Relaxed structures: TaMo3N4

A uniaxial stress strained TaMo3N4 along [001]. Positive strain is tensile. Indices refer to the conventional cell of the ordered crystal (P2/m). On the hexagonal axes of the simpler crystal in which Mo and Ta aren't told apart, [001] is of the type <0001>. The atoms and the rest of the lattice relaxed, so that the only stress is the imposed one.

TaMo3N4 (P2/m), relaxed in PBE (Quantum ESPRESSO):
{"group": "P2/m", "cell": {"a": 4.967, "b": 2.891, "c": 5.729, "beta": 90.16}, "sites": [["Mo", "1a", 0, 0, 0], ["Mo", "1c", 0, 0, 0.5], ["Mo", "1h", 0.5, 0.5, 0.5], ["N", "2m", 0.3363, 0, 0.7491], ["N", "2n", 0.1659, 0.5, 0.2512], ["Ta", "1e", 0.5, 0.5, 0]]}

TaMo3N4 (P2/m), +0.75% uniaxial strain along [001], relaxed in r2SCAN (VASP):
{"group": "P2/m", "cell": {"a": 4.941, "b": 2.879, "c": 5.763, "beta": 90.2}, "sites": [["Mo", "1a", 0, 0, 0], ["Mo", "1c", 0, 0, 0.5], ["Mo", "1h", 0.5, 0.5, 0.5], ["N", "2m", 0.337, 0, 0.7493], ["N", "2n", 0.1657, 0.5, 0.2511], ["Ta", "1e", 0.5, 0.5, 0]]}

TaMo3N4 (P2/m), +0.75% uniaxial strain along [001], relaxed in PBE (Quantum ESPRESSO):
{"group": "P2/m", "cell": {"a": 4.958, "b": 2.885, "c": 5.772, "beta": 90.16}, "sites": [["Mo", "1a", 0, 0, 0], ["Mo", "1c", 0, 0, 0.5], ["Mo", "1h", 0.5, 0.5, 0.5], ["N", "2m", 0.3364, 0, 0.749], ["N", "2n", 0.1659, 0.5, 0.2512], ["Ta", "1e", 0.5, 0.5, 0]]}

TaMo3N4 (P2/m), +1.5% uniaxial strain along [001], relaxed in r2SCAN (VASP):
{"group": "P2/m", "cell": {"a": 4.931, "b": 2.874, "c": 5.806, "beta": 90.2}, "sites": [["Mo", "1a", 0, 0, 0], ["Mo", "1c", 0, 0, 0.5], ["Mo", "1h", 0.5, 0.5, 0.5], ["N", "2m", 0.3371, 0, 0.7492], ["N", "2n", 0.1657, 0.5, 0.2511], ["Ta", "1e", 0.5, 0.5, 0]]}

TaMo3N4 (P2/m), +1.5% uniaxial strain along [001], relaxed in PBE (Quantum ESPRESSO):
{"group": "P2/m", "cell": {"a": 4.949, "b": 2.88, "c": 5.815, "beta": 90.17}, "sites": [["Mo", "1a", 0, 0, 0], ["Mo", "1c", 0, 0, 0.5], ["Mo", "1h", 0.5, 0.5, 0.5], ["N", "2m", 0.3364, 0, 0.7489], ["N", "2n", 0.1659, 0.5, 0.2513], ["Ta", "1e", 0.5, 0.5, 0]]}

TaMo3N4 (P2/m), +2.25% uniaxial strain along [001], relaxed in r2SCAN (VASP):
{"group": "P2/m", "cell": {"a": 4.922, "b": 2.868, "c": 5.848, "beta": 90.21}, "sites": [["Mo", "1a", 0, 0, 0], ["Mo", "1c", 0, 0, 0.5], ["Mo", "1h", 0.5, 0.5, 0.5], ["N", "2m", 0.3371, 0, 0.7491], ["N", "2n", 0.1655, 0.5, 0.2512], ["Ta", "1e", 0.5, 0.5, 0]]}

TaMo3N4 (P2/m), +2.25% uniaxial strain along [001], relaxed in PBE (Quantum ESPRESSO):
{"group": "P2/m", "cell": {"a": 4.94, "b": 2.875, "c": 5.858, "beta": 90.17}, "sites": [["Mo", "1a", 0, 0, 0], ["Mo", "1c", 0, 0, 0.5], ["Mo", "1h", 0.5, 0.5, 0.5], ["N", "2m", 0.3365, 0, 0.7488], ["N", "2n", 0.1658, 0.5, 0.2513], ["Ta", "1e", 0.5, 0.5, 0]]}

TaMo3N4 (P2/m), +2.25% uniaxial strain along [001], other dimensions held, relaxed in r2SCAN (VASP):
{"group": "P2/m", "cell": {"a": 4.95, "b": 2.885, "c": 5.848, "beta": 90.19}, "sites": [["Mo", "1a", 0, 0, 0], ["Mo", "1c", 0, 0, 0.5], ["Mo", "1h", 0.5, 0.5, 0.5], ["N", "2m", 0.3373, 0, 0.7494], ["N", "2n", 0.1658, 0.5, 0.2511], ["Ta", "1e", 0.5, 0.5, 0]]}

TaMo3N4 (P2/m), +2.25% uniaxial strain along [001], other dimensions held, relaxed in PBE (Quantum ESPRESSO):
{"group": "P2/m", "cell": {"a": 4.967, "b": 2.891, "c": 5.858, "beta": 90.16}, "sites": [["Mo", "1a", 0, 0, 0], ["Mo", "1c", 0, 0, 0.5], ["Mo", "1h", 0.5, 0.5, 0.5], ["N", "2m", 0.3366, 0, 0.749], ["N", "2n", 0.166, 0.5, 0.2513], ["Ta", "1e", 0.5, 0.5, 0]]}
